Relaxed structures: SrNbS3

In SrNbS3, every Sr atom was replaced by Ca, Ba or Pb. Each began in the structure of SrNbS3, and the atoms and the lattice relaxed within its symmetry.

SrNbS3 (Pm-3m), unstable to distortion according to a learned potential, relaxed in LDA+SOC (VASP):
{"group": "Pm-3m", "cell": {"a": 4.777}, "sites": [["Nb", "1b", 0.5, 0.5, 0.5], ["S", "3c", 0, 0.5, 0.5], ["Sr", "1a", 0, 0, 0]]}

SrNbS3 (Pm-3m), unstable to distortion according to a learned potential, relaxed in r2SCAN+SOC (our DFT code):
{"group": "Pm-3m", "cell": {"a": 4.838}, "sites": [["Nb", "1b", 0.5, 0.5, 0.5], ["S", "3c", 0, 0.5, 0.5], ["Sr", "1a", 0, 0, 0]]}

SrNbS3 (Pm-3m), unstable to distortion according to a learned potential, relaxed in rMS-RPBEl (VASP):
{"group": "Pm-3m", "cell": {"a": 4.863}, "sites": [["Nb", "1b", 0.5, 0.5, 0.5], ["S", "3c", 0, 0.5, 0.5], ["Sr", "1a", 0, 0, 0]]}

CaNbS3 (Pm-3m), unstable to distortion according to a learned potential, relaxed in r2SCAN (our DFT code):
{"group": "Pm-3m", "cell": {"a": 4.809}, "sites": [["Ca", "1a", 0, 0, 0], ["Nb", "1b", 0.5, 0.5, 0.5], ["S", "3c", 0, 0.5, 0.5]]}

CaNbS3 (Pm-3m), unstable to distortion according to a learned potential, relaxed in PBEsol (our DFT code):
{"group": "Pm-3m", "cell": {"a": 4.766}, "sites": [["Ca", "1a", 0, 0, 0], ["Nb", "1b", 0.5, 0.5, 0.5], ["S", "3c", 0, 0.5, 0.5]]}

CaNbS3 (Pm-3m), unstable to distortion according to a learned potential, relaxed in LDA+SOC (VASP):
{"group": "Pm-3m", "cell": {"a": 4.753}, "sites": [["Ca", "1a", 0, 0, 0], ["Nb", "1b", 0.5, 0.5, 0.5], ["S", "3c", 0, 0.5, 0.5]]}

CaNbS3 (Pm-3m), unstable to distortion according to a learned potential, relaxed in r2SCAN+SOC (our DFT code):
{"group": "Pm-3m", "cell": {"a": 4.809}, "sites": [["Ca", "1a", 0, 0, 0], ["Nb", "1b", 0.5, 0.5, 0.5], ["S", "3c", 0, 0.5, 0.5]]}

CaNbS3 (Pm-3m), unstable to distortion according to a learned potential, relaxed in rMS-RPBEl (VASP):
{"group": "Pm-3m", "cell": {"a": 4.831}, "sites": [["Ca", "1a", 0, 0, 0], ["Nb", "1b", 0.5, 0.5, 0.5], ["S", "3c", 0, 0.5, 0.5]]}

BaNbS3 (Pm-3m), unstable to distortion according to a learned potential, relaxed in r2SCAN (our DFT code):
{"group": "Pm-3m", "cell": {"a": 4.877}, "sites": [["Ba", "1a", 0, 0, 0], ["Nb", "1b", 0.5, 0.5, 0.5], ["S", "3c", 0, 0.5, 0.5]]}

BaNbS3 (Pm-3m), unstable to distortion according to a learned potential, relaxed in PBEsol (our DFT code):
{"group": "Pm-3m", "cell": {"a": 4.822}, "sites": [["Ba", "1a", 0, 0, 0], ["Nb", "1b", 0.5, 0.5, 0.5], ["S", "3c", 0, 0.5, 0.5]]}

BaNbS3 (Pm-3m), unstable to distortion according to a learned potential, relaxed in LDA+SOC (VASP):
{"group": "Pm-3m", "cell": {"a": 4.806}, "sites": [["Ba", "1a", 0, 0, 0], ["Nb", "1b", 0.5, 0.5, 0.5], ["S", "3c", 0, 0.5, 0.5]]}

BaNbS3 (Pm-3m), unstable to distortion according to a learned potential, relaxed in r2SCAN+SOC (our DFT code):
{"group": "Pm-3m", "cell": {"a": 4.877}, "sites": [["Ba", "1a", 0, 0, 0], ["Nb", "1b", 0.5, 0.5, 0.5], ["S", "3c", 0, 0.5, 0.5]]}

BaNbS3 (Pm-3m), unstable to distortion according to a learned potential, relaxed in rMS-RPBEl (VASP):
{"group": "Pm-3m", "cell": {"a": 4.896}, "sites": [["Ba", "1a", 0, 0, 0], ["Nb", "1b", 0.5, 0.5, 0.5], ["S", "3c", 0, 0.5, 0.5]]}

PbNbS3 (Pm-3m), unstable to distortion according to a learned potential, relaxed in PBEsol (our DFT code):
{"group": "Pm-3m", "cell": {"a": 4.782}, "sites": [["Nb", "1b", 0.5, 0.5, 0.5], ["Pb", "1a", 0, 0, 0], ["S", "3c", 0, 0.5, 0.5]]}

PbNbS3 (Pm-3m), unstable to distortion according to a learned potential, relaxed in LDA+SOC (VASP):
{"group": "Pm-3m", "cell": {"a": 4.767}, "sites": [["Nb", "1b", 0.5, 0.5, 0.5], ["Pb", "1a", 0, 0, 0], ["S", "3c", 0, 0.5, 0.5]]}

PbNbS3 (Pm-3m), unstable to distortion according to a learned potential, relaxed in r2SCAN+SOC (our DFT code):
{"group": "Pm-3m", "cell": {"a": 4.832}, "sites": [["Nb", "1b", 0.5, 0.5, 0.5], ["Pb", "1a", 0, 0, 0], ["S", "3c", 0, 0.5, 0.5]]}

PbNbS3 (Pm-3m), unstable to distortion according to a learned potential, relaxed in rMS-RPBEl (VASP):
{"group": "Pm-3m", "cell": {"a": 4.842}, "sites": [["Nb", "1b", 0.5, 0.5, 0.5], ["Pb", "1a", 0, 0, 0], ["S", "3c", 0, 0.5, 0.5]]}

CaNbS3 (Pm-3m), held on the lattice of SrNbS3, relaxed in r2SCAN (our DFT code):
{"group": "Pm-3m", "cell": {"a": 4.838}, "sites": [["Ca", "1a", 0, 0, 0], ["Nb", "1b", 0.5, 0.5, 0.5], ["S", "3c", 0, 0.5, 0.5]]}

CaNbS3 (Pm-3m), held on the lattice of SrNbS3, relaxed in PBEsol (our DFT code):
{"group": "Pm-3m", "cell": {"a": 4.791}, "sites": [["Ca", "1a", 0, 0, 0], ["Nb", "1b", 0.5, 0.5, 0.5], ["S", "3c", 0, 0.5, 0.5]]}

CaNbS3 (Pm-3m), held on the lattice of SrNbS3, relaxed in LDA+SOC (VASP):
{"group": "Pm-3m", "cell": {"a": 4.778}, "sites": [["Ca", "1a", 0, 0, 0], ["Nb", "1b", 0.5, 0.5, 0.5], ["S", "3c", 0, 0.5, 0.5]]}

CaNbS3 (Pm-3m), held on the lattice of SrNbS3, relaxed in r2SCAN+SOC (our DFT code):
{"group": "Pm-3m", "cell": {"a": 4.838}, "sites": [["Ca", "1a", 0, 0, 0], ["Nb", "1b", 0.5, 0.5, 0.5], ["S", "3c", 0, 0.5, 0.5]]}

CaNbS3 (Pm-3m), held on the lattice of SrNbS3, relaxed in rMS-RPBEl (VASP):
{"group": "Pm-3m", "cell": {"a": 4.863}, "sites": [["Ca", "1a", 0, 0, 0], ["Nb", "1b", 0.5, 0.5, 0.5], ["S", "3c", 0, 0.5, 0.5]]}
